NbNi6Sn (P4/mmm)

NbNi6Sn was built from TaPt6Sn (P4/mmm) by replacing Pt by Ni, then replacing Ta by Nb.

Method
The geometry is from r2SCAN (500 eV cutoff) under symmetry constraints. Values from the hybrid HSE06, PBEsol and the machine-learned potential PET-OMat-S follow a separate relaxation.

Computing times, on virtual CPUs of a shared Intel Xeon server
Method | k-points | One run
r2SCAN | 11×11×5 | 74 s on 1 CPU
PBEsol | 11×11×5 | 66 s on 1 CPU
r2SCAN (second run) | 11×11×5 | 34 s on 1 CPU
HSE06 | 9×9×4 | 57 s on 6 CPUs
PET-OMat-S | n/a | under 1 s on 1 CPU
One run is the wall time to compute the 8-atom cell from scratch, at fixed geometry with those k-points, plus any analysis of its bands, orbitals and charges, which differs between methods.

The properties listed below are for a state with no moment on Ni. HSE06 tends to make a metal's bands too wide and its moments too large, so a GGA is often nearer to measurement. The density of states is a broadened average over interpolated bands, and can be 20% or more from the value at the Fermi level itself.

Structure
The crystal is tetragonal (P4/mmm). Its primitive cell in POSCAR format:
NbNi6Sn
1.0
0 -2.5948 2.5948
0 2.5948 2.5948
-7.3108 0 0
Sn Nb Ni
1 1 6
Direct
0 0 0.5
0 0 0
0.5 0.5 0
0.5 0.5 0.5
0 0.5 0.2413
0 0.5 0.7587
0.5 0 0.2413
0.5 0 0.7587

Stability
At 0 K, r2SCAN finds no imaginary vibration at the zone centre.

Properties
Property | r2SCAN | HSE06 | PBEsol | PET-OMat-S
Formation energy (eV/atom) | −0.200 | −0.191 | −0.273 | −0.229
Volume per atom (Å³) | 12.31 | 12.23 | 12.18 | 12.68
Bulk modulus (GPa) | n/a | 201 | 208 | 182
Density of states at E_F (states/eV per atom) | 0.58 | 0.44 | 0.60 | n/a
Shear modulus (GPa) | n/a | 88 | 92 | 79
Debye temperature from elasticity (K) | n/a | 439 | 447 | 417
Highest phonon at Γ (cm⁻¹) | 269 | 268 | 271 | 256

It has no band gap in r2SCAN, and the states at the Fermi level are mainly Ni d. It has none in HSE06 either.